Relaxed structures: Mg2HfGa5

Films of Mg2HfGa5 with (100) faces were cut to different thicknesses. Each has the bulk's composition, and bare surfaces. Indices refer to the conventional cell of the ordered crystal (I4/mmm). On the tetragonal axes of the simpler crystal in which Ga and Hf aren't told apart, (100) is of the type {110}. The in-plane lattice was held at the bulk's, and all atoms relaxed.

Mg2HfGa5 (I4/mmm), relaxed in PBEsol:
{"group": "I4/mmm", "cell": {"a": 3.992, "c": 17.218}, "sites": [["Ga", "2b", 0, 0, 0.5], ["Ga", "8g", 0, 0.5, 0.1248], ["Hf", "2a", 0, 0, 0], ["Mg", "4e", 0, 0, 0.2484]]}

The (100) surface of Mg2HfGa5 (I4/mmm), 4.0 Å film, relaxed in r2SCAN:
16
Lattice="17.2413 0 0 0 4.0062 0 0 0 14.9962" pbc="T T F"
Ga 0 2.003 5.957
Ga 2.39 0 6.313
Ga 14.851 0 6.313
Mg 4.461 2.003 6.276
Mg 12.781 2.003 6.276
Ga 6.615 0 6.924
Ga 10.626 0 6.924
Hf 8.621 2.003 7.138
Hf 0 0 7.858
Ga 2.005 2.003 8.073
Ga 15.236 2.003 8.073
Mg 4.16 0 8.72
Mg 13.081 0 8.72
Ga 6.23 2.003 8.684
Ga 11.011 2.003 8.684
Ga 8.621 0 9.039

The (100) surface of Mg2HfGa5 (I4/mmm), 4.0 Å film, relaxed in PBEsol:
16
Lattice="17.2185 0 0 0 3.9922 0 0 0 14.9962" pbc="T T F"
Ga 0 1.996 6.07
Ga 2.333 0 6.347
Ga 14.885 0 6.347
Mg 4.424 1.996 6.272
Mg 12.795 1.996 6.272
Ga 6.598 0 6.824
Ga 10.621 0 6.824
Hf 8.609 1.996 7.075
Hf 0 0 7.922
Ga 2.011 1.996 8.172
Ga 15.207 1.996 8.172
Ga 6.276 1.996 8.649
Ga 10.942 1.996 8.649
Mg 4.186 0 8.725
Mg 13.033 0 8.725
Ga 8.609 0 8.926

The (100) surface of Mg2HfGa5 (I4/mmm), 6.0 Å film, relaxed in r2SCAN:
24
Lattice="17.2413 0 0 0 4.0062 0 0 0 16.9924" pbc="T T F"
Mg 4.394 2.003 6.182
Mg 12.847 2.003 6.182
Ga 2.079 0 6.438
Ga 6.561 0 6.408
Ga 10.68 0 6.408
Ga 15.163 0 6.438
Ga 0 2.003 6.446
Hf 8.621 2.003 6.603
Hf 0 0 8.496
Mg 4.29 0 8.496
Ga 8.621 0 8.496
Mg 12.951 0 8.496
Ga 2.133 2.003 8.496
Ga 6.48 2.003 8.496
Ga 10.761 2.003 8.496
Ga 15.108 2.003 8.496
Hf 8.621 2.003 10.389
Ga 0 2.003 10.546
Ga 2.079 0 10.554
Ga 6.561 0 10.584
Ga 10.68 0 10.584
Ga 15.163 0 10.554
Mg 4.394 2.003 10.81
Mg 12.847 2.003 10.81

The (100) surface of Mg2HfGa5 (I4/mmm), 6.0 Å film, relaxed in PBEsol:
24
Lattice="17.2185 0 0 0 3.9922 0 0 0 16.9924" pbc="T T F"
Mg 4.379 1.996 6.159
Mg 12.84 1.996 6.159
Ga 2.074 0 6.45
Ga 6.56 0 6.402
Ga 10.659 0 6.402
Ga 15.144 0 6.45
Ga 0 1.996 6.46
Hf 8.609 1.996 6.619
Hf 0 0 8.496
Mg 4.303 0 8.496
Ga 8.609 0 8.496
Mg 12.916 0 8.496
Ga 2.13 1.996 8.496
Ga 6.484 1.996 8.496
Ga 10.735 1.996 8.496
Ga 15.089 1.996 8.496
Hf 8.609 1.996 10.374
Ga 2.074 0 10.543
Ga 15.144 0 10.543
Ga 0 1.996 10.532
Ga 6.56 0 10.59
Ga 10.659 0 10.59
Mg 4.379 1.996 10.834
Mg 12.84 1.996 10.834

The (100) surface of Mg2HfGa5 (I4/mmm), 8.0 Å film, relaxed in r2SCAN:
32
Lattice="17.2413 0 0 0 4.0062 0 0 0 18.9886" pbc="T T F"
Mg 4.333 2.003 6.073
Mg 12.908 2.003 6.073
Ga 2.016 0 6.163
Ga 15.225 0 6.163
Ga 0 2.003 6.151
Ga 6.552 0 6.539
Ga 10.689 0 6.539
Hf 8.621 2.003 6.757
Ga 2.058 2.003 8.152
Ga 15.184 2.003 8.152
Hf 0 0 8.394
Mg 4.176 0 8.361
Mg 13.066 0 8.361
Ga 6.416 2.003 8.538
Ga 10.825 2.003 8.538
Ga 8.621 0 8.677
Ga 0 2.003 10.311
Ga 2.204 0 10.451
Ga 15.037 0 10.451
Mg 4.445 2.003 10.628
Hf 8.621 2.003 10.595
Mg 12.796 2.003 10.628
Ga 6.563 0 10.837
Ga 10.678 0 10.837
Hf 0 0 12.231
Ga 2.069 2.003 12.45
Ga 15.173 2.003 12.45
Ga 8.621 0 12.838
Ga 6.605 2.003 12.826
Ga 10.637 2.003 12.826
Mg 4.288 0 12.915
Mg 12.954 0 12.915

The (100) surface of Mg2HfGa5 (I4/mmm), 8.0 Å film, relaxed in PBEsol:
32
Lattice="17.2185 0 0 0 3.9922 0 0 0 18.9886" pbc="T T F"
Mg 4.323 1.996 6.063
Mg 12.896 1.996 6.063
Ga 2.016 0 6.175
Ga 15.203 0 6.175
Ga 0 1.996 6.159
Ga 6.56 0 6.545
Ga 10.658 0 6.545
Hf 8.609 1.996 6.793
Ga 2.063 1.996 8.189
Ga 15.156 1.996 8.189
Hf 0 0 8.374
Mg 4.206 0 8.36
Mg 13.013 0 8.36
Ga 6.434 1.996 8.58
Ga 10.785 1.996 8.58
Ga 8.609 0 8.701
Ga 0 1.996 10.288
Ga 2.175 0 10.408
Ga 15.043 0 10.408
Mg 4.403 1.996 10.629
Hf 8.609 1.996 10.614
Mg 12.815 1.996 10.629
Ga 6.546 0 10.799
Ga 10.672 0 10.799
Hf 0 0 12.196
Ga 2.049 1.996 12.444
Ga 15.169 1.996 12.444
Ga 8.609 0 12.83
Ga 6.594 1.996 12.814
Ga 10.625 1.996 12.814
Mg 4.287 0 12.925
Mg 12.932 0 12.925

The (100) surface of Mg2HfGa5 (I4/mmm), 10.0 Å film, relaxed in r2SCAN:
40
Lattice="17.2413 0 0 0 4.0062 0 0 0 20.9848" pbc="T T F"
Mg 4.29 2.003 6.087
Mg 12.951 2.003 6.087
Ga 1.957 0 6.301
Ga 15.284 0 6.301
Ga 6.517 0 6.431
Ga 10.725 0 6.431
Ga 0 2.003 6.379
Hf 8.621 2.003 6.652
Mg 4.229 0 8.318
Mg 13.012 0 8.318
Ga 2.111 2.003 8.335
Ga 15.13 2.003 8.335
Ga 6.42 2.003 8.425
Ga 10.821 2.003 8.425
Ga 8.621 0 8.531
Hf 0 0 8.561
Ga 2.185 0 10.492
Ga 6.465 0 10.492
Ga 10.776 0 10.492
Ga 15.056 0 10.492
Ga 0 2.003 10.492
Mg 4.39 2.003 10.492
Hf 8.621 2.003 10.492
Mg 12.851 2.003 10.492
Hf 0 0 12.424
Ga 8.621 0 12.454
Ga 2.111 2.003 12.649
Ga 6.42 2.003 12.56
Ga 10.821 2.003 12.56
Ga 15.13 2.003 12.649
Mg 4.229 0 12.667
Mg 13.012 0 12.667
Hf 8.621 2.003 14.332
Ga 6.517 0 14.554
Ga 10.725 0 14.554
Ga 0 2.003 14.606
Ga 1.957 0 14.684
Ga 15.284 0 14.684
Mg 4.29 2.003 14.898
Mg 12.951 2.003 14.898

The (100) surface of Mg2HfGa5 (I4/mmm), 10.0 Å film, relaxed in PBEsol:
40
Lattice="17.2185 0 0 0 3.9922 0 0 0 20.9848" pbc="T T F"
Mg 4.261 1.996 6.058
Mg 12.958 1.996 6.058
Ga 1.956 0 6.317
Ga 15.262 0 6.317
Ga 6.518 0 6.429
Ga 10.701 0 6.429
Ga 0 1.996 6.387
Hf 8.609 1.996 6.66
Mg 4.246 0 8.309
Mg 12.972 0 8.309
Ga 2.111 1.996 8.362
Ga 6.437 1.996 8.437
Ga 10.781 1.996 8.437
Ga 15.107 1.996 8.362
Ga 8.609 0 8.534
Hf 0 0 8.56
Ga 2.169 0 10.492
Ga 6.47 0 10.492
Ga 10.748 0 10.492
Ga 15.05 0 10.492
Ga 0 1.996 10.492
Mg 4.374 1.996 10.492
Hf 8.609 1.996 10.492
Mg 12.845 1.996 10.492
Hf 0 0 12.425
Ga 8.609 0 12.451
Ga 6.437 1.996 12.547
Ga 10.781 1.996 12.547
Ga 2.111 1.996 12.623
Ga 15.107 1.996 12.623
Mg 4.246 0 12.676
Mg 12.972 0 12.676
Hf 8.609 1.996 14.325
Ga 6.518 0 14.556
Ga 10.701 0 14.556
Ga 0 1.996 14.598
Ga 1.956 0 14.668
Ga 15.262 0 14.668
Mg 4.261 1.996 14.927
Mg 12.958 1.996 14.927
